Relaxed structures: V3Mo5

In V3Mo5, one V atom in 12 (site 1 of 2) was replaced by Ti or W. All runs used one cell of 32 atoms, in which the atoms and the lattice relaxed.

Ti substituting for V (site 1 of 2) in V3Mo5 (P4/mmm), 1 in 12, relaxed in r2SCAN:
{"group": "I4/mmm", "cell": {"a": 6.181, "c": 24.664}, "sites": [["Mo", "4d", 0, 0.5, 0.25], ["Mo", "4e", 0, 0, 0.1259], ["Mo", "4e", 0, 0, 0.25], ["Mo", "4e", 0, 0, 0.3742], ["Mo", "8g", 0, 0.5, 0.1261], ["Mo", "16m", 0.2481, 0.2481, 0.4369], ["Ti", "2a", 0, 0, 0], ["V", "2b", 0, 0, 0.5], ["V", "4c", 0, 0.5, 0], ["V", "16m", 0.2498, 0.2498, 0.1888]]}

Ti substituting for V (site 1 of 2) in V3Mo5 (P4/mmm), 1 in 12, relaxed in PBEsol:
{"group": "I4/mmm", "cell": {"a": 6.139, "c": 24.489}, "sites": [["Mo", "4d", 0, 0.5, 0.25], ["Mo", "4e", 0, 0, 0.126], ["Mo", "4e", 0, 0, 0.25], ["Mo", "4e", 0, 0, 0.374], ["Mo", "8g", 0, 0.5, 0.1262], ["Mo", "16m", 0.2483, 0.2483, 0.437], ["Ti", "2a", 0, 0, 0], ["V", "2b", 0, 0, 0.5], ["V", "4c", 0, 0.5, 0], ["V", "16m", 0.2498, 0.2498, 0.1888]]}

Ti substituting for V (site 1 of 2) in V3Mo5 (P4/mmm), 1 in 12, relaxed in HSE06:
{"group": "I4/mmm", "cell": {"a": 6.147, "c": 24.544}, "sites": [["Mo", "4d", 0, 0.5, 0.25], ["Mo", "4e", 0, 0, 0.1258], ["Mo", "4e", 0, 0, 0.25], ["Mo", "4e", 0, 0, 0.3742], ["Mo", "8g", 0, 0.5, 0.1262], ["Mo", "16m", 0.2478, 0.2478, 0.4368], ["Ti", "2a", 0, 0, 0], ["V", "2b", 0, 0, 0.5], ["V", "4c", 0, 0.5, 0], ["V", "16m", 0.2497, 0.2497, 0.1888]]}

W substituting for V (site 1 of 2) in V3Mo5 (P4/mmm), 1 in 12, relaxed in r2SCAN:
{"group": "I4/mmm", "cell": {"a": 6.184, "c": 24.675}, "sites": [["Mo", "4d", 0, 0.5, 0.25], ["Mo", "4e", 0, 0, 0.1263], ["Mo", "4e", 0, 0, 0.25], ["Mo", "4e", 0, 0, 0.3737], ["Mo", "8g", 0, 0.5, 0.1261], ["Mo", "16m", 0.2486, 0.2486, 0.4371], ["V", "2b", 0, 0, 0.5], ["V", "4c", 0, 0.5, 0], ["V", "16m", 0.2499, 0.2499, 0.1888], ["W", "2a", 0, 0, 0]]}

W substituting for V (site 1 of 2) in V3Mo5 (P4/mmm), 1 in 12, relaxed in PBEsol:
{"group": "I4/mmm", "cell": {"a": 6.141, "c": 24.526}, "sites": [["Mo", "4d", 0, 0.5, 0.25], ["Mo", "4e", 0, 0, 0.1264], ["Mo", "4e", 0, 0, 0.25], ["Mo", "4e", 0, 0, 0.3736], ["Mo", "8g", 0, 0.5, 0.1262], ["Mo", "16m", 0.2485, 0.2485, 0.4371], ["V", "2b", 0, 0, 0.5], ["V", "4c", 0, 0.5, 0], ["V", "16m", 0.2499, 0.2499, 0.1888], ["W", "2a", 0, 0, 0]]}

W substituting for V (site 1 of 2) in V3Mo5 (P4/mmm), 1 in 12, relaxed in HSE06:
{"group": "I4/mmm", "cell": {"a": 6.152, "c": 24.541}, "sites": [["Mo", "4d", 0, 0.5, 0.25], ["Mo", "4e", 0, 0, 0.1264], ["Mo", "4e", 0, 0, 0.25], ["Mo", "4e", 0, 0, 0.3737], ["Mo", "8g", 0, 0.5, 0.1262], ["Mo", "16m", 0.2484, 0.2484, 0.4371], ["V", "2b", 0, 0, 0.5], ["V", "4c", 0, 0.5, 0], ["V", "16m", 0.2499, 0.2499, 0.1888], ["W", "2a", 0, 0, 0]]}
